Orthorhombic La2RhC from first principles

This crystal was derived from La2RuC (Immm) by replacing Ru by Rh.

How was it computed?
Our DFT code relaxed the cell in PBEsol, with our DFT code's soft PAW datasets, plane waves to 420 eV, Gaussian smearing of 0.1 eV. A copy was also relaxed with the machine-learned potential MACE-MPA-0.

Computing times, on virtual CPUs of a shared AMD EPYC server
Method | k-points | One run
PBEsol (our DFT code) | 10×10×10 | 36 s on 1 CPU
r2SCAN (our DFT code) | 10×10×10 | 61 s on 1 CPU
mBEEF (VASP) | 10×10×10 | not given
HSE06 (our DFT code) | 8×8×8 | 46 s on 4 CPUs
MACE-MPA-0 | n/a | under 1 s on 1 CPU
PBEsol+DMFT (w2dynamics) | 10×10×10 | not given
One run is the wall time to compute the 4-atom cell from scratch, at fixed geometry with those k-points, plus any analysis of its bands, orbitals and charges, which differs between methods. DMFT's k-points and times are for primitive cells, which can have fewer atoms, and one run covers its bands and all the iterations of its loop.

The formation energy's elemental references include diamond-cubic C. The plasma energy is the unscreened one, from the bands' slopes on the Fermi surface, which was sampled on a fine grid of its own, and not on the k-mesh. It is not the plasmon's energy, which is shifted by transitions between bands. Among metals that have been measured, Drude fits to optical data mostly come within 10% of such values for simple and noble metals. They are up to about 40% lower for transition metals and their compounds, and lower still for strongly correlated ones. The mean over directions is a root mean square. The resistivity is only the part that phonons cause in a perfect, ordered crystal, by the Boltzmann equation with harmonic phonons and no thermal expansion. In tests, half of 74 compounds measured 1.1 to 2 times r2SCAN's value, or 1.2 to 2.1 times PBEsol's, in part from their defects. A quarter measured more, carbides often several times as much, and a few about a third less than was computed. The mean over directions is the inverse of the mean conductivity, and is near a polycrystal's value.

What does the calculation predict?
Property | Method and value
Formation energy (eV/atom) | PBEsol gives −0.273, MACE-MPA-0 gives −0.337
Volume per atom (Å³) | PBEsol gives 25.34, MACE-MPA-0 gives 26.40
Resistivity from phonons at 300 K (mean over directions), in μΩ cm | PBEsol gives 50.8
Drude plasma energy (mean over directions), in eV | PBEsol gives 3.47

It has no band gap in PBEsol. It has none in HSE06 either. Dynamical mean-field theory (PBEsol+DMFT in w2dynamics; U = 4.5 eV and J = 0.67 eV on Rh d; no 4f states) describes the paramagnet at 600 K. Such results depend on U and J. The paramagnet is a Fermi liquid. It has a mass enhancement of 1.0 and no large unscreened d moment.

What is known of its stability?
At 0 K, PBEsol finds no imaginary vibration in a supercell of 256 atoms, though MACE-MPA-0 finds a vibration that is very soft or unstable.

Where are the atoms?
data_La2RhC
_symmetry_space_group_name_H-M 'Immm'
_symmetry_Int_Tables_number 71
_cell_length_a 3.764
_cell_length_b 3.885
_cell_length_c 13.862
_cell_angle_alpha 90
_cell_angle_beta 90
_cell_angle_gamma 90
loop_
_atom_site_label
_atom_site_fract_x
_atom_site_fract_y
_atom_site_fract_z
C1 0 0.5 0
Rh1 0 0 0
La1 0 0 0.3761